Relaxed structures: CrMo3C2N2

One point defect at a time was put into CrMo3C2N2: C vacancy (next to 6 Mo); N-on-C antisite (next to 6 Mo); Mo vacancy (next to 6 C). The perfect cell has 32 atoms. Its lattice was held, and the atoms relaxed.

A neutral C vacancy (next to 6 Mo) in CrMo3C2N2 (P3m1), 32-atom cell, relaxed in r2SCAN:
{"group": "P3m1", "cell": {"a": 5.666, "c": 11.127}, "sites": [["C", "1b", "1/3", "2/3", 0.1359], ["C", "3d", 0.0005, 0.5003, 0.8742], ["C", "3d", 0.3316, 0.1658, 0.1395], ["Cr", "1c", "2/3", "1/3", 0.2507], ["Cr", "3d", 0.1659, 0.3319, 0.2509], ["Mo", "1c", "2/3", "1/3", 0.0054], ["Mo", "1c", "2/3", "1/3", 0.4918], ["Mo", "1c", "2/3", "1/3", 0.7493], ["Mo", "3d", 0.1645, 0.329, 0.4926], ["Mo", "3d", 0.1674, 0.3349, 0.7483], ["Mo", "3d", 0.172, 0.344, 0.0082], ["N", "1a", 0, 0, 0.6277], ["N", "1b", "1/3", "2/3", 0.3653], ["N", "3d", 0.0007, 0.5003, 0.6227], ["N", "3d", 0.3331, 0.1665, 0.3637]]}

A neutral C vacancy (next to 6 Mo) in CrMo3C2N2 (P3m1), 32-atom cell, relaxed in PBEsol:
{"group": "P3m1", "cell": {"a": 5.631, "c": 11.07}, "sites": [["C", "1b", "1/3", "2/3", 0.1356], ["C", "3d", 0.0007, 0.5004, 0.8744], ["C", "3d", 0.3314, 0.1657, 0.1391], ["Cr", "1c", "2/3", "1/3", 0.2512], ["Cr", "3d", 0.1661, 0.3323, 0.2514], ["Mo", "1c", "2/3", "1/3", 0.0056], ["Mo", "1c", "2/3", "1/3", 0.4919], ["Mo", "1c", "2/3", "1/3", 0.7488], ["Mo", "3d", 0.166, 0.332, 0.4927], ["Mo", "3d", 0.1673, 0.3346, 0.748], ["Mo", "3d", 0.1709, 0.3419, 0.0081], ["N", "1a", 0, 0, 0.6269], ["N", "1b", "1/3", "2/3", 0.3647], ["N", "3d", 0.0007, 0.5004, 0.6227], ["N", "3d", 0.333, 0.1665, 0.3641]]}

A neutral N-on-C antisite (next to 6 Mo) in CrMo3C2N2 (P3m1), 32-atom cell, relaxed in r2SCAN:
{"group": "P3m1", "cell": {"a": 5.666, "c": 11.127}, "sites": [["C", "1b", "1/3", "2/3", 0.1383], ["C", "3d", 0.3334, 0.1667, 0.1396], ["C", "3d", 0.5001, 0.0003, 0.8737], ["Cr", "1c", "2/3", "1/3", 0.25], ["Cr", "3d", 0.1665, 0.3329, 0.2497], ["Mo", "1c", "2/3", "1/3", 0.0061], ["Mo", "1c", "2/3", "1/3", 0.4921], ["Mo", "1c", "2/3", "1/3", 0.7496], ["Mo", "3d", 0.1667, 0.3334, 0.7499], ["Mo", "3d", 0.1677, 0.3354, 0.4924], ["Mo", "3d", 0.1679, 0.3359, 0.0067], ["N", "1a", 0, 0, 0.6244], ["N", "1a", 0, 0, 0.8714], ["N", "1b", "1/3", "2/3", 0.3633], ["N", "3d", 0.0017, 0.5009, 0.6255], ["N", "3d", 0.3333, 0.1667, 0.3643]]}

A neutral N-on-C antisite (next to 6 Mo) in CrMo3C2N2 (P3m1), 32-atom cell, relaxed in PBEsol:
{"group": "P3m1", "cell": {"a": 5.631, "c": 11.07}, "sites": [["C", "1c", "2/3", "1/3", 0.138], ["C", "3d", 0.1666, 0.3331, 0.1394], ["C", "3d", 0.3332, 0.1666, 0.8739], ["Cr", "1a", 0, 0, 0.2506], ["Cr", "3d", 0.0001, 0.5, 0.2503], ["Mo", "1a", 0, 0, 0.0063], ["Mo", "1a", 0, 0, 0.4923], ["Mo", "1a", 0, 0, 0.7492], ["Mo", "3d", 0, 0.5, 0.7496], ["Mo", "3d", 0.5003, 0.0007, 0.4925], ["Mo", "3d", 0.5004, 0.0009, 0.0067], ["N", "1b", "1/3", "2/3", 0.6239], ["N", "1b", "1/3", "2/3", 0.8719], ["N", "1c", "2/3", "1/3", 0.3637], ["N", "3d", 0.1666, 0.3333, 0.3643], ["N", "3d", 0.335, 0.1675, 0.6247]]}

A neutral Mo vacancy (next to 6 C) in CrMo3C2N2 (P3m1), 32-atom cell, relaxed in r2SCAN:
{"group": "P3m1", "cell": {"a": 5.666, "c": 11.127}, "sites": [["C", "1b", "1/3", "2/3", 0.8739], ["C", "1c", "2/3", "1/3", 0.1403], ["C", "3d", 0.1686, 0.3372, 0.1387], ["C", "3d", 0.3353, 0.1676, 0.874], ["Cr", "1a", 0, 0, 0.2493], ["Cr", "3d", 0.0021, 0.501, 0.2495], ["Mo", "1a", 0, 0, 0.4927], ["Mo", "1a", 0, 0, 0.7528], ["Mo", "3d", 0.0158, 0.5079, 0.4927], ["Mo", "3d", 0.501, 0.0019, 0.0056], ["Mo", "3d", 0.5015, 0.0029, 0.7507], ["N", "1b", "1/3", "2/3", 0.6262], ["N", "1c", "2/3", "1/3", 0.37], ["N", "3d", 0.1668, 0.3336, 0.3618], ["N", "3d", 0.3341, 0.1671, 0.6232]]}

A neutral Mo vacancy (next to 6 C) in CrMo3C2N2 (P3m1), 32-atom cell, relaxed in PBEsol:
{"group": "P3m1", "cell": {"a": 5.631, "c": 11.07}, "sites": [["C", "1b", "1/3", "2/3", 0.8743], ["C", "1c", "2/3", "1/3", 0.1391], ["C", "3d", 0.167, 0.3341, 0.1383], ["C", "3d", 0.3352, 0.1676, 0.8747], ["Cr", "1a", 0, 0, 0.25], ["Cr", "3d", 0.0023, 0.5012, 0.2502], ["Mo", "1a", 0, 0, 0.493], ["Mo", "1a", 0, 0, 0.7519], ["Mo", "3d", 0.0001, 0.5, 0.0061], ["Mo", "3d", 0.0016, 0.5008, 0.4929], ["Mo", "3d", 0.5011, 0.0022, 0.7505], ["N", "1b", "1/3", "2/3", 0.6225], ["N", "1c", "2/3", "1/3", 0.3648], ["N", "3d", 0.1669, 0.3337, 0.3627], ["N", "3d", 0.334, 0.167, 0.624]]}
